Relaxed structures: Cu2SiS3

Shear strain was applied to Cu2SiS3 between [100] and [010]. The strain is the decrease of the right angle between them, in hundredths of a radian. Only the atoms relaxed in the strained cells.

Cu2SiS3 (Cc), +1.8% shear strain between [100] and [010], relaxed in HSE06:
12
Lattice="-3.2258 -5.6446 -0.0278 -3.1254 5.5871 -0.0269 1.9759 0.0184 -5.9825" pbc="T T T"
Cu -1.187 2.761 -5.993
S -1.209 -0.849 -3.91
S -4.302 0.898 -3.732
S -1.213 2.619 -3.704
Si -2.297 0.917 -3.148
Cu -2.24 -2.769 -3.01
Cu -2.134 4.609 -3.022
S -2.192 0.797 -0.918
S -2.231 -2.674 -0.722
S -5.306 -0.987 -0.737
Si -3.299 -0.969 -0.159
Cu -3.217 -4.63 -0.035

Cu2SiS3 (Cc), +1.8% shear strain between [100] and [010], relaxed in PBEsol:
12
Lattice="-3.182 -5.5291 0 -3.0829 5.4727 0 2.0001 0.018 -5.9369" pbc="T T T"
Cu -1.12 2.684 -5.926
S -1.136 -0.867 -3.818
S -4.253 0.894 -3.678
S -1.142 2.633 -3.68
Si -2.228 0.92 -3.093
Cu -2.18 -2.692 -2.962
Cu -2.094 4.543 -2.966
S -2.128 0.817 -0.851
S -2.178 -2.686 -0.718
S -5.271 -0.985 -0.707
Si -3.244 -0.968 -0.127
Cu -3.187 -4.565 0

Cu2SiS3 (Cc), +1.8% shear strain between [100] and [010], relaxed in r2SCAN:
12
Lattice="-3.2036 -5.5803 -0.0098 -3.1039 5.5234 -0.0095 1.9954 0.0182 -5.9641" pbc="T T T"
Cu -1.143 2.723 -5.961
S -1.167 -0.862 -3.857
S -4.269 0.894 -3.704
S -1.173 2.627 -3.693
Si -2.255 0.921 -3.117
Cu -2.204 -2.73 -2.986
Cu -2.118 4.574 -2.995
S -2.159 0.811 -0.876
S -2.203 -2.682 -0.718
S -5.284 -0.983 -0.719
Si -3.268 -0.971 -0.137
Cu -3.211 -4.596 -0.016

Cu2SiS3 (Cc), +1.8% shear strain between [100] and [010], relaxed in r2SCAN+D3(BJ)-ATM:
12
Lattice="-3.1903 -5.5581 -0.0094 -3.091 5.5014 -0.0091 1.9879 0.0181 -5.9391" pbc="T T T"
Cu -1.136 2.706 -5.935
S -1.16 -0.858 -3.84
S -4.255 0.892 -3.688
S -1.165 2.621 -3.677
Si -2.245 0.919 -3.103
Cu -2.191 -2.713 -2.973
Cu -2.112 4.558 -2.983
S -2.148 0.807 -0.871
S -2.192 -2.676 -0.715
S -5.266 -0.982 -0.715
Si -3.254 -0.969 -0.136
Cu -3.201 -4.579 -0.017

Cu2SiS3 (Cc), +3.6% shear strain between [100] and [010], relaxed in HSE06:
12
Lattice="-3.276 -5.6734 -0.0282 -3.0752 5.5583 -0.0265 1.9759 0.0368 -5.9825" pbc="T T T"
Cu -1.155 2.761 -5.989
S -1.21 -0.869 -3.911
S -4.296 0.86 -3.734
S -1.2 2.595 -3.701
Si -2.291 0.896 -3.147
Cu -2.274 -2.777 -3.014
Cu -2.082 4.603 -3.019
S -2.19 0.765 -0.919
S -2.246 -2.706 -0.727
S -5.315 -1.037 -0.735
Si -3.306 -1 -0.161
Cu -3.26 -4.645 -0.036

Cu2SiS3 (Cc), +3.6% shear strain between [100] and [010], relaxed in PBEsol:
12
Lattice="-3.2315 -5.5572 0 -3.0334 5.4445 0 2.0001 0.036 -5.9369" pbc="T T T"
Cu -1.09 2.684 -5.922
S -1.139 -0.887 -3.818
S -4.246 0.853 -3.68
S -1.124 2.61 -3.677
Si -2.221 0.9 -3.092
Cu -2.208 -2.699 -2.964
Cu -2.046 4.535 -2.964
S -2.125 0.787 -0.853
S -2.196 -2.716 -0.721
S -5.281 -1.034 -0.705
Si -3.253 -0.997 -0.128
Cu -3.232 -4.579 -0.001

Cu2SiS3 (Cc), +3.6% shear strain between [100] and [010], relaxed in r2SCAN:
12
Lattice="-3.2534 -5.6087 -0.01 -3.054 5.4949 -0.0094 1.9954 0.0363 -5.9641" pbc="T T T"
Cu -1.112 2.722 -5.958
S -1.17 -0.882 -3.857
S -4.262 0.854 -3.705
S -1.157 2.603 -3.69
Si -2.249 0.9 -3.115
Cu -2.234 -2.737 -2.989
Cu -2.069 4.567 -2.993
S -2.156 0.78 -0.877
S -2.22 -2.713 -0.722
S -5.293 -1.033 -0.717
Si -3.276 -1.001 -0.138
Cu -3.257 -4.61 -0.017

Cu2SiS3 (Cc), +3.6% shear strain between [100] and [010], relaxed in r2SCAN+D3(BJ)-ATM:
12
Lattice="-3.2399 -5.5864 -0.0096 -3.0414 5.473 -0.009 1.9879 0.0362 -5.9391" pbc="T T T"
Cu -1.104 2.707 -5.931
S -1.163 -0.879 -3.84
S -4.248 0.851 -3.691
S -1.148 2.597 -3.672
Si -2.239 0.898 -3.102
Cu -2.22 -2.721 -2.976
Cu -2.063 4.551 -2.981
S -2.146 0.777 -0.872
S -2.208 -2.706 -0.719
S -5.276 -1.031 -0.714
Si -3.263 -0.998 -0.137
Cu -3.248 -4.592 -0.019

Cu2SiS3 (Cc), +5.4% shear strain between [100] and [010], relaxed in HSE06:
12
Lattice="-3.3262 -5.7022 -0.0287 -3.025 5.5295 -0.0261 1.9759 0.0551 -5.9825" pbc="T T T"
Cu -1.12 2.759 -5.984
S -1.213 -0.89 -3.912
S -4.29 0.82 -3.736
S -1.185 2.57 -3.696
Si -2.287 0.874 -3.146
Cu -2.304 -2.782 -3.017
Cu -2.032 4.595 -3.016
S -2.188 0.733 -0.92
S -2.261 -2.736 -0.731
S -5.324 -1.086 -0.733
Si -3.315 -1.03 -0.162
Cu -3.306 -4.658 -0.037

Cu2SiS3 (Cc), +5.4% shear strain between [100] and [010], relaxed in PBEsol:
12
Lattice="-3.281 -5.5854 0 -2.9839 5.4163 0 2.0001 0.054 -5.9369" pbc="T T T"
Cu -1.059 2.682 -5.919
S -1.142 -0.905 -3.819
S -4.239 0.813 -3.681
S -1.107 2.586 -3.673
Si -2.215 0.881 -3.091
Cu -2.236 -2.705 -2.967
Cu -1.996 4.527 -2.963
S -2.121 0.755 -0.854
S -2.214 -2.745 -0.724
S -5.292 -1.085 -0.704
Si -3.264 -1.025 -0.129
Cu -3.276 -4.593 -0.002

Cu2SiS3 (Cc), +5.4% shear strain between [100] and [010], relaxed in r2SCAN:
12
Lattice="-3.3033 -5.6372 -0.0102 -3.0042 5.4665 -0.0092 1.9954 0.0545 -5.9641" pbc="T T T"
Cu -1.08 2.721 -5.952
S -1.174 -0.901 -3.858
S -4.255 0.814 -3.708
S -1.14 2.579 -3.685
Si -2.243 0.879 -3.114
Cu -2.262 -2.744 -2.991
Cu -2.019 4.559 -2.993
S -2.154 0.749 -0.879
S -2.237 -2.742 -0.725
S -5.304 -1.083 -0.716
Si -3.286 -1.029 -0.139
Cu -3.301 -4.624 -0.019

Cu2SiS3 (Cc), +5.4% shear strain between [100] and [010], relaxed in r2SCAN+D3(BJ)-ATM:
12
Lattice="-3.2896 -5.6147 -0.0097 -2.9917 5.4447 -0.0088 1.9879 0.0543 -5.9391" pbc="T T T"
Cu -1.071 2.707 -5.927
S -1.166 -0.898 -3.841
S -4.241 0.811 -3.693
S -1.131 2.572 -3.668
Si -2.233 0.877 -3.1
Cu -2.25 -2.728 -2.98
Cu -2.013 4.543 -2.98
S -2.143 0.746 -0.873
S -2.225 -2.736 -0.723
S -5.286 -1.08 -0.712
Si -3.272 -1.027 -0.138
Cu -3.293 -4.605 -0.02
